Relaxed structures: In2PAs

One point defect at a time was put into In2PAs: In vacancy (site 1 of 6); As-on-In antisite (site 4 of 6); In vacancy (site 6 of 6). The perfect cell has 24 atoms. Its lattice was held, and the atoms relaxed.

In2PAs (Pmm2), relaxed in PBEsol (VASP):
{"group": "Pmm2", "cell": {"a": 4.234, "b": 4.234, "c": 17.922}, "sites": [["As", "1b", 0, 0.5, 0.0814], ["As", "1b", 0, 0.5, 0.7479], ["As", "1c", 0.5, 0, 0.254], ["In", "1a", 0, 0, 0.3403], ["In", "1a", 0, 0, 0.6618], ["In", "1a", 0, 0, 0.9951], ["In", "1d", 0.5, 0.5, 0.1677], ["In", "1d", 0.5, 0.5, 0.501], ["In", "1d", 0.5, 0.5, 0.834], ["P", "1b", 0, 0.5, 0.4207], ["P", "1c", 0.5, 0, 0.5814], ["P", "1c", 0.5, 0, 0.9146]]}

A neutral In vacancy (site 1 of 6) in In2PAs (Pmm2), 24-atom cell, relaxed in PBEsol (VASP):
23
Lattice="-4.2344 4.2341 0 4.2344 4.2341 0 0 -4.2341 -17.9216" pbc="T T T"
P 0 -2.184 -16.612
P 0 2.184 -16.612
In -2.117 2.117 -15.172
In 2.117 2.117 -15.172
As -2.101 0 -13.542
As 2.101 0 -13.542
In 0 4.234 -11.973
In 0 0 -11.942
P 0 -2.125 -10.466
P 0 2.125 -10.466
In -2.117 2.117 -8.98
In 2.117 2.117 -8.98
P -2.133 4.234 -7.496
P 2.133 4.234 -7.496
In 0 0 -5.967
In 0 4.234 -6.038
As 0 2.154 -4.409
As 0 6.315 -4.409
In -2.117 2.117 -2.783
In 2.117 2.117 -2.783
As -2.409 4.234 -1.179
As 2.409 4.234 -1.179
In 0 4.234 -0.023

A neutral As-on-In antisite (site 4 of 6) in In2PAs (Pmm2), 24-atom cell, relaxed in PBEsol (VASP):
24
Lattice="-4.2344 4.2341 0 4.2344 4.2341 0 0 -4.2341 -17.9216" pbc="T T T"
In 0 0 -17.834
In 0 4.234 -17.834
P 0.002 -2.117 -16.381
P -0.002 2.117 -16.381
In -2.117 2.117 -14.923
In 2.117 2.117 -14.933
As -2.117 -0.007 -13.37
As 2.117 0.007 -13.37
In 0 0 -11.818
In 0 4.234 -11.818
P 0.02 -2.117 -10.36
P -0.02 2.117 -10.36
As -2.117 2.117 -8.979
In 2.117 2.117 -8.98
P -2.117 4.213 -7.599
P 2.117 4.255 -7.599
In 0 0 -6.14
In 0 4.234 -6.14
As 0.008 2.117 -4.586
As -0.008 6.351 -4.586
In -2.117 2.117 -3.032
In 2.117 2.117 -3.018
As -2.117 4.231 -1.469
As 2.117 4.238 -1.469

A neutral In vacancy (site 6 of 6) in In2PAs (Pmm2), 24-atom cell, relaxed in PBEsol (VASP):
23
Lattice="-4.2344 4.2341 0 4.2344 4.2341 0 0 -4.2341 -17.9216" pbc="T T T"
P 0.039 -2.117 -16.621
P -0.039 2.117 -16.621
In -2.117 2.117 -15.062
In 2.117 2.117 -15.14
As -2.117 -0.021 -13.48
As 2.117 0.021 -13.48
In 0 0 -11.859
In 0 4.234 -11.859
P 0.016 -2.117 -10.345
P -0.016 2.117 -10.345
In 2.117 2.117 -8.861
In -2.117 2.117 -8.795
P 2.117 4.199 -7.31
P -2.117 4.27 -7.31
In 0 0 -5.775
In 0 4.234 -5.775
As -0.378 2.117 -4.066
As 0.378 6.351 -4.066
In 2.117 2.117 -3.006
As -2.117 3.856 -1.94
As 2.117 4.612 -1.94
In 0 0 -0.238
In 0 4.234 -0.238
